Relaxed structures: WMo3S8

In WMo3S8, every Mo atom was replaced by Sn or Hf. Each began in the structure of WMo3S8, and the atoms and the lattice relaxed within its symmetry.

WHf3S8 (Imm2), relaxed in PBE+D3(BJ) (VASP):
{"group": "Imm2", "cell": {"a": 3.394, "b": 23.916, "c": 5.955}, "sites": [["Hf", "2b", 0, 0.5, 0.6704], ["Hf", "4d", 0, 0.2451, 0.3344], ["S", "4d", 0, 0.0649, 0.3479], ["S", "4d", 0, 0.1853, 0.6746], ["S", "4d", 0, 0.3177, 0.6583], ["S", "4d", 0, 0.4366, 0.3162], ["W", "2a", 0, 0, 0.6666]]}

WSn3S8 (Imm2), held on the lattice of WMo3S8, relaxed in PBE+D3(BJ) (VASP):
{"group": "Imm2", "cell": {"a": 3.15, "b": 24.165, "c": 5.456}, "sites": [["S", "4d", 0, 0.0658, 0.6791], ["S", "4d", 0, 0.199, 0.2407], ["S", "4d", 0, 0.348, 0.3032], ["S", "4d", 0, 0.4315, 0.729], ["Sn", "2b", 0, 0.5, 0.3784], ["Sn", "4d", 0, 0.2199, 0.679], ["W", "2a", 0, 0, 0.3596]]}
